Relaxed structures: RuNi6Al

In RuNi6Al, every Ru atom was replaced by Cr, Mn or Co. Each began in the structure of RuNi6Al, and the atoms and the lattice relaxed within its symmetry.

MnNi6Al (P4/mmm), spin-polarized, relaxed in PBE (VASP):
{"group": "P4/mmm", "cell": {"a": 5.041, "c": 3.565}, "sites": [["Al", "1a", 0, 0, 0], ["Mn", "1c", 0.5, 0.5, 0], ["Ni", "2f", 0, 0.5, 0], ["Ni", "4k", 0.2505, 0.2505, 0.5]]}

CoNi6Al (P4/mmm), spin-polarized, relaxed in PBE (VASP):
{"group": "P4/mmm", "cell": {"a": 5.004, "c": 3.561}, "sites": [["Al", "1a", 0, 0, 0], ["Co", "1c", 0.5, 0.5, 0], ["Ni", "2f", 0, 0.5, 0], ["Ni", "4k", 0.254, 0.254, 0.5]]}
